Relaxed structures: PtZn

In PtZn, every Zn atom was replaced by Ag or Au. Each began in the structure of PtZn, and the atoms and the lattice relaxed within its symmetry.

PtZn (P4/mmm), relaxed in LDA (VASP):
{"group": "P4/mmm", "cell": {"a": 2.821, "c": 3.441}, "sites": [["Pt", "1a", 0, 0, 0], ["Zn", "1d", 0.5, 0.5, 0.5]]}

PtAu (P4/mmm), relaxed in PBEsol (our DFT code):
{"group": "P4/mmm", "cell": {"a": 2.798, "c": 4.079}, "sites": [["Au", "1d", 0.5, 0.5, 0.5], ["Pt", "1a", 0, 0, 0]]}

PtAu (P4/mmm), relaxed in LDA (VASP):
{"group": "P4/mmm", "cell": {"a": 2.782, "c": 4.061}, "sites": [["Au", "1d", 0.5, 0.5, 0.5], ["Pt", "1a", 0, 0, 0]]}

PtAu (P4/mmm), relaxed in r2SCAN (our DFT code):
{"group": "P4/mmm", "cell": {"a": 2.807, "c": 4.146}, "sites": [["Au", "1d", 0.5, 0.5, 0.5], ["Pt", "1a", 0, 0, 0]]}

PtAg (P4/mmm), held on the lattice of PtZn, relaxed in PBEsol (our DFT code):
{"group": "P4/mmm", "cell": {"a": 2.836, "c": 3.47}, "sites": [["Ag", "1d", 0.5, 0.5, 0.5], ["Pt", "1a", 0, 0, 0]]}

PtAg (P4/mmm), held on the lattice of PtZn, relaxed in LDA (VASP):
{"group": "P4/mmm", "cell": {"a": 2.821, "c": 3.441}, "sites": [["Ag", "1d", 0.5, 0.5, 0.5], ["Pt", "1a", 0, 0, 0]]}

PtAg (P4/mmm), held on the lattice of PtZn, relaxed in r2SCAN (our DFT code):
{"group": "P4/mmm", "cell": {"a": 2.856, "c": 3.468}, "sites": [["Ag", "1d", 0.5, 0.5, 0.5], ["Pt", "1a", 0, 0, 0]]}

PtAg (P4/mmm), held on the lattice of PtZn, relaxed in PBE (CP2K):
{"group": "P4/mmm", "cell": {"a": 2.877, "c": 3.546}, "sites": [["Ag", "1d", 0.5, 0.5, 0.5], ["Pt", "1a", 0, 0, 0]]}
